Relaxed structures: LiTiRhPb

Hydrostatic pressure was applied to LiTiRhPb. The atoms and the lattice relaxed at each pressure.

LiTiRhPb (F-43m), relaxed in rev-vdW-DF2 (VASP):
{"group": "F-43m", "cell": {"a": 6.362}, "sites": [["Li", "4a", 0, 0, 0], ["Pb", "4d", 0.25, 0.25, 0.75], ["Rh", "4b", 0, 0, 0.5], ["Ti", "4c", 0.25, 0.25, 0.25]]}

LiTiRhPb (F-43m), relaxed in r2SCAN+rVV10 (our DFT code):
{"group": "F-43m", "cell": {"a": 6.334}, "sites": [["Li", "4a", 0, 0, 0], ["Pb", "4d", 0.25, 0.25, 0.75], ["Rh", "4b", 0, 0, 0.5], ["Ti", "4c", 0.25, 0.25, 0.25]]}

LiTiRhPb (F-43m), at 2.5 GPa, relaxed in r2SCAN (our DFT code):
{"group": "F-43m", "cell": {"a": 6.317}, "sites": [["Li", "4a", 0, 0, 0], ["Pb", "4d", 0.25, 0.25, 0.75], ["Rh", "4b", 0, 0, 0.5], ["Ti", "4c", 0.25, 0.25, 0.25]]}

LiTiRhPb (F-43m), at 2.5 GPa, relaxed in PBEsol (our DFT code):
{"group": "F-43m", "cell": {"a": 6.279}, "sites": [["Li", "4a", 0, 0, 0], ["Pb", "4d", 0.25, 0.25, 0.75], ["Rh", "4b", 0, 0, 0.5], ["Ti", "4c", 0.25, 0.25, 0.25]]}

LiTiRhPb (F-43m), at 2.5 GPa, relaxed in rev-vdW-DF2 (VASP):
{"group": "F-43m", "cell": {"a": 6.32}, "sites": [["Li", "4a", 0, 0, 0], ["Pb", "4d", 0.25, 0.25, 0.75], ["Rh", "4b", 0, 0, 0.5], ["Ti", "4c", 0.25, 0.25, 0.25]]}

LiTiRhPb (F-43m), at 2.5 GPa, relaxed in r2SCAN+rVV10 (our DFT code):
{"group": "F-43m", "cell": {"a": 6.296}, "sites": [["Li", "4a", 0, 0, 0], ["Pb", "4d", 0.25, 0.25, 0.75], ["Rh", "4b", 0, 0, 0.5], ["Ti", "4c", 0.25, 0.25, 0.25]]}

LiTiRhPb (F-43m), at 2.5 GPa, relaxed in HSE06 (VASP):
{"group": "F-43m", "cell": {"a": 6.28}, "sites": [["Li", "4a", 0, 0, 0], ["Pb", "4d", 0.25, 0.25, 0.75], ["Rh", "4b", 0, 0, 0.5], ["Ti", "4c", 0.25, 0.25, 0.25]]}

LiTiRhPb (F-43m), at 5 GPa, relaxed in r2SCAN (our DFT code):
{"group": "F-43m", "cell": {"a": 6.28}, "sites": [["Li", "4a", 0, 0, 0], ["Pb", "4d", 0.25, 0.25, 0.75], ["Rh", "4b", 0, 0, 0.5], ["Ti", "4c", 0.25, 0.25, 0.25]]}

LiTiRhPb (F-43m), at 5 GPa, relaxed in PBEsol (our DFT code):
{"group": "F-43m", "cell": {"a": 6.243}, "sites": [["Li", "4a", 0, 0, 0], ["Pb", "4d", 0.25, 0.25, 0.75], ["Rh", "4b", 0, 0, 0.5], ["Ti", "4c", 0.25, 0.25, 0.25]]}

LiTiRhPb (F-43m), at 5 GPa, relaxed in rev-vdW-DF2 (VASP):
{"group": "F-43m", "cell": {"a": 6.282}, "sites": [["Li", "4a", 0, 0, 0], ["Pb", "4d", 0.25, 0.25, 0.75], ["Rh", "4b", 0, 0, 0.5], ["Ti", "4c", 0.25, 0.25, 0.25]]}

LiTiRhPb (F-43m), at 5 GPa, relaxed in r2SCAN+rVV10 (our DFT code):
{"group": "F-43m", "cell": {"a": 6.26}, "sites": [["Li", "4a", 0, 0, 0], ["Pb", "4d", 0.25, 0.25, 0.75], ["Rh", "4b", 0, 0, 0.5], ["Ti", "4c", 0.25, 0.25, 0.25]]}

LiTiRhPb (F-43m), at 5 GPa, relaxed in HSE06 (VASP):
{"group": "F-43m", "cell": {"a": 6.25}, "sites": [["Li", "4a", 0, 0, 0], ["Pb", "4d", 0.25, 0.25, 0.75], ["Rh", "4b", 0, 0, 0.5], ["Ti", "4c", 0.25, 0.25, 0.25]]}

LiTiRhPb (F-43m), at 10 GPa, relaxed in r2SCAN (our DFT code):
{"group": "F-43m", "cell": {"a": 6.215}, "sites": [["Li", "4a", 0, 0, 0], ["Pb", "4d", 0.25, 0.25, 0.75], ["Rh", "4b", 0, 0, 0.5], ["Ti", "4c", 0.25, 0.25, 0.25]]}

LiTiRhPb (F-43m), at 10 GPa, relaxed in PBEsol (our DFT code):
{"group": "F-43m", "cell": {"a": 6.179}, "sites": [["Li", "4a", 0, 0, 0], ["Pb", "4d", 0.25, 0.25, 0.75], ["Rh", "4b", 0, 0, 0.5], ["Ti", "4c", 0.25, 0.25, 0.25]]}

LiTiRhPb (F-43m), at 10 GPa, relaxed in rev-vdW-DF2 (VASP):
{"group": "F-43m", "cell": {"a": 6.215}, "sites": [["Li", "4a", 0, 0, 0], ["Pb", "4d", 0.25, 0.25, 0.75], ["Rh", "4b", 0, 0, 0.5], ["Ti", "4c", 0.25, 0.25, 0.25]]}

LiTiRhPb (F-43m), at 10 GPa, relaxed in r2SCAN+rVV10 (our DFT code):
{"group": "F-43m", "cell": {"a": 6.198}, "sites": [["Li", "4a", 0, 0, 0], ["Pb", "4d", 0.25, 0.25, 0.75], ["Rh", "4b", 0, 0, 0.5], ["Ti", "4c", 0.25, 0.25, 0.25]]}

LiTiRhPb (F-43m), at 10 GPa, relaxed in HSE06 (VASP):
{"group": "F-43m", "cell": {"a": 6.189}, "sites": [["Li", "4a", 0, 0, 0], ["Pb", "4d", 0.25, 0.25, 0.75], ["Rh", "4b", 0, 0, 0.5], ["Ti", "4c", 0.25, 0.25, 0.25]]}
